Relaxed structures: Pd5AuIn3

One point defect at a time was put into Pd5AuIn3: Pd vacancy (11-fold site); Au vacancy. The perfect cell has 36 atoms. Its lattice was held, and the atoms relaxed.

A neutral Pd vacancy (11-fold site) in Pd5AuIn3 (P63/mcm), 36-atom cell, relaxed in r2SCAN:
{"group": "Amm2", "cell": {"a": 11.283, "b": 13.706, "c": 7.913}, "sites": [["Au", "4c", 0.1273, 0, 0.9954], ["Au", "4c", 0.3791, 0, 0.0162], ["In", "2a", 0, 0, 0.6409], ["In", "2b", 0.5, 0, 0.6017], ["In", "4c", 0.2489, 0, 0.3602], ["In", "4d", 0, 0.1802, 0.1817], ["In", "4e", 0.5, 0.1705, 0.184], ["In", "8f", 0.2506, 0.1788, 0.8217], ["Pd", "2a", 0, 0, 0.3081], ["Pd", "4c", 0.2609, 0, 0.6903], ["Pd", "4d", 0, 0.1545, 0.847], ["Pd", "4e", 0.5, 0.1524, 0.8362], ["Pd", "8f", 0.1252, 0.1665, 0.5029], ["Pd", "8f", 0.2491, 0.1551, 0.1574], ["Pd", "8f", 0.3754, 0.1684, 0.4972]]}

A neutral Pd vacancy (11-fold site) in Pd5AuIn3 (P63/mcm), 36-atom cell, relaxed in PBEsol:
{"group": "Amm2", "cell": {"a": 11.176, "b": 13.619, "c": 7.863}, "sites": [["Au", "4c", 0.1216, 0, 0.0113], ["Au", "4c", 0.3733, 0, 0.9968], ["In", "2a", 0, 0, 0.6047], ["In", "2b", 0.5, 0, 0.6422], ["In", "4c", 0.2493, 0, 0.3584], ["In", "4d", 0, 0.1683, 0.1851], ["In", "4e", 0.5, 0.1794, 0.1809], ["In", "8f", 0.2495, 0.1783, 0.8223], ["Pd", "2b", 0.5, 0, 0.3097], ["Pd", "4c", 0.242, 0, 0.6887], ["Pd", "4d", 0, 0.1536, 0.8363], ["Pd", "4e", 0.5, 0.1551, 0.8464], ["Pd", "8f", 0.1247, 0.169, 0.4989], ["Pd", "8f", 0.2505, 0.1554, 0.1576], ["Pd", "8f", 0.3748, 0.1666, 0.5024]]}

A neutral Au vacancy in Pd5AuIn3 (P63/mcm), 36-atom cell, relaxed in r2SCAN:
{"group": "P-31m", "cell": {"a": 7.913, "c": 11.283}, "sites": [["Au", "1b", 0, 0, 0.5], ["Au", "2e", 0, 0, 0.2427], ["In", "6k", 0, 0.3591, 0.3653], ["In", "6k", 0, 0.373, 0.8654], ["Pd", "2c", "1/3", "2/3", 0], ["Pd", "2d", "1/3", "2/3", 0.5], ["Pd", "4h", "1/3", "2/3", 0.2505], ["Pd", "6k", 0, 0.2888, 0.1014], ["Pd", "6k", 0, 0.3084, 0.6177]]}

A neutral Au vacancy in Pd5AuIn3 (P63/mcm), 36-atom cell, relaxed in PBEsol:
{"group": "P-31m", "cell": {"a": 7.863, "c": 11.176}, "sites": [["Au", "1b", 0, 0, 0.5], ["Au", "2e", 0, 0, 0.246], ["In", "6k", 0, 0.3538, 0.3605], ["In", "6k", 0, 0.3752, 0.8636], ["Pd", "2c", "1/3", "2/3", 0], ["Pd", "2d", "1/3", "2/3", 0.5], ["Pd", "4h", "1/3", "2/3", 0.2511], ["Pd", "6k", 0, 0.2843, 0.0989], ["Pd", "6k", 0, 0.3137, 0.6127]]}
